Relaxed structures: ZrTa2Si2

In ZrTa2Si2, one Zr atom in 6 was replaced by Ti, Hf or W. All runs used one cell of 30 atoms, in which the atoms and the lattice relaxed.

ZrTa2Si2 (P4/mbm), relaxed in r2SCAN+SOC:
{"group": "P4/mbm", "cell": {"a": 6.877, "c": 3.484}, "sites": [["Si", "4g", 0.1248, 0.3752, 0], ["Ta", "4h", 0.1696, 0.6696, 0.5], ["Zr", "2a", 0, 0, 0]]}

Ti substituting for Zr in ZrTa2Si2 (P4/mbm), 1 in 6, relaxed in r2SCAN:
{"group": "P4/m", "cell": {"a": 6.84, "c": 10.453}, "sites": [["Si", "4j", 0.1218, 0.37, 0], ["Si", "8l", 0.1249, 0.3755, 0.3327], ["Ta", "4k", 0.1697, 0.6702, 0.5], ["Ta", "8l", 0.1691, 0.6715, 0.1654], ["Ti", "1a", 0, 0, 0], ["Zr", "1c", 0.5, 0.5, 0], ["Zr", "2g", 0, 0, 0.3317], ["Zr", "2h", 0.5, 0.5, 0.333]]}

Ti substituting for Zr in ZrTa2Si2 (P4/mbm), 1 in 6, relaxed in PBEsol:
{"group": "P4/m", "cell": {"a": 6.813, "c": 10.382}, "sites": [["Si", "4j", 0.1225, 0.3691, 0], ["Si", "8l", 0.1256, 0.3747, 0.3328], ["Ta", "4k", 0.1695, 0.6701, 0.5], ["Ta", "8l", 0.1691, 0.6712, 0.1655], ["Ti", "1a", 0, 0, 0], ["Zr", "1c", 0.5, 0.5, 0], ["Zr", "2g", 0, 0, 0.3316], ["Zr", "2h", 0.5, 0.5, 0.3331]]}

Ti substituting for Zr in ZrTa2Si2 (P4/mbm), 1 in 6, relaxed in r2SCAN+SOC:
{"group": "P4/m", "cell": {"a": 6.839, "c": 10.449}, "sites": [["Si", "4j", 0.1219, 0.3699, 0], ["Si", "8l", 0.125, 0.3754, 0.3327], ["Ta", "4k", 0.1696, 0.6701, 0.5], ["Ta", "8l", 0.169, 0.6715, 0.1654], ["Ti", "1a", 0, 0, 0], ["Zr", "1c", 0.5, 0.5, 0], ["Zr", "2g", 0, 0, 0.3317], ["Zr", "2h", 0.5, 0.5, 0.333]]}

Hf substituting for Zr in ZrTa2Si2 (P4/mbm), 1 in 6, relaxed in r2SCAN:
{"group": "P4/m", "cell": {"a": 6.869, "c": 10.456}, "sites": [["Hf", "1a", 0, 0, 0], ["Si", "4j", 0.1243, 0.3744, 0], ["Si", "8l", 0.1248, 0.3754, 0.3332], ["Ta", "4k", 0.1697, 0.6699, 0.5], ["Ta", "8l", 0.1696, 0.6702, 0.1663], ["Zr", "1c", 0.5, 0.5, 0], ["Zr", "2g", 0, 0, 0.3327], ["Zr", "2h", 0.5, 0.5, 0.3334]]}

Hf substituting for Zr in ZrTa2Si2 (P4/mbm), 1 in 6, relaxed in PBEsol:
{"group": "P4/m", "cell": {"a": 6.843, "c": 10.381}, "sites": [["Hf", "1a", 0, 0, 0], ["Si", "4j", 0.1251, 0.3739, 0], ["Si", "8l", 0.1255, 0.3746, 0.3333], ["Ta", "4k", 0.1695, 0.6697, 0.5], ["Ta", "8l", 0.1694, 0.67, 0.1664], ["Zr", "1c", 0.5, 0.5, 0], ["Zr", "2g", 0, 0, 0.3328], ["Zr", "2h", 0.5, 0.5, 0.3334]]}

Hf substituting for Zr in ZrTa2Si2 (P4/mbm), 1 in 6, relaxed in r2SCAN+SOC:
{"group": "P4/m", "cell": {"a": 6.867, "c": 10.451}, "sites": [["Hf", "1a", 0, 0, 0], ["Si", "4j", 0.1243, 0.3742, 0], ["Si", "8l", 0.1249, 0.3752, 0.3332], ["Ta", "4k", 0.1696, 0.6698, 0.5], ["Ta", "8l", 0.1694, 0.6701, 0.1663], ["Zr", "1c", 0.5, 0.5, 0], ["Zr", "2g", 0, 0, 0.3327], ["Zr", "2h", 0.5, 0.5, 0.3333]]}

W substituting for Zr in ZrTa2Si2 (P4/mbm), 1 in 6, relaxed in r2SCAN:
{"group": "P4/m", "cell": {"a": 6.83, "c": 10.445}, "sites": [["Si", "4j", 0.1216, 0.3676, 0], ["Si", "8l", 0.1254, 0.3752, 0.3328], ["Ta", "4k", 0.1689, 0.67, 0.5], ["Ta", "8l", 0.1689, 0.6712, 0.1654], ["W", "1a", 0, 0, 0], ["Zr", "1c", 0.5, 0.5, 0], ["Zr", "2g", 0, 0, 0.3297], ["Zr", "2h", 0.5, 0.5, 0.3331]]}

W substituting for Zr in ZrTa2Si2 (P4/mbm), 1 in 6, relaxed in PBEsol:
{"group": "P4/m", "cell": {"a": 6.806, "c": 10.372}, "sites": [["Si", "4j", 0.1223, 0.367, 0], ["Si", "8l", 0.1261, 0.3746, 0.3329], ["Ta", "4k", 0.1686, 0.6699, 0.5], ["Ta", "8l", 0.1687, 0.6706, 0.1656], ["W", "1a", 0, 0, 0], ["Zr", "1c", 0.5, 0.5, 0], ["Zr", "2g", 0, 0, 0.3294], ["Zr", "2h", 0.5, 0.5, 0.3332]]}

W substituting for Zr in ZrTa2Si2 (P4/mbm), 1 in 6, relaxed in r2SCAN+SOC:
{"group": "P4/m", "cell": {"a": 6.83, "c": 10.44}, "sites": [["Si", "4j", 0.1218, 0.3676, 0], ["Si", "8l", 0.1256, 0.3751, 0.3328], ["Ta", "4k", 0.1688, 0.6699, 0.5], ["Ta", "8l", 0.1686, 0.6711, 0.1654], ["W", "1a", 0, 0, 0], ["Zr", "1c", 0.5, 0.5, 0], ["Zr", "2g", 0, 0, 0.3297], ["Zr", "2h", 0.5, 0.5, 0.333]]}
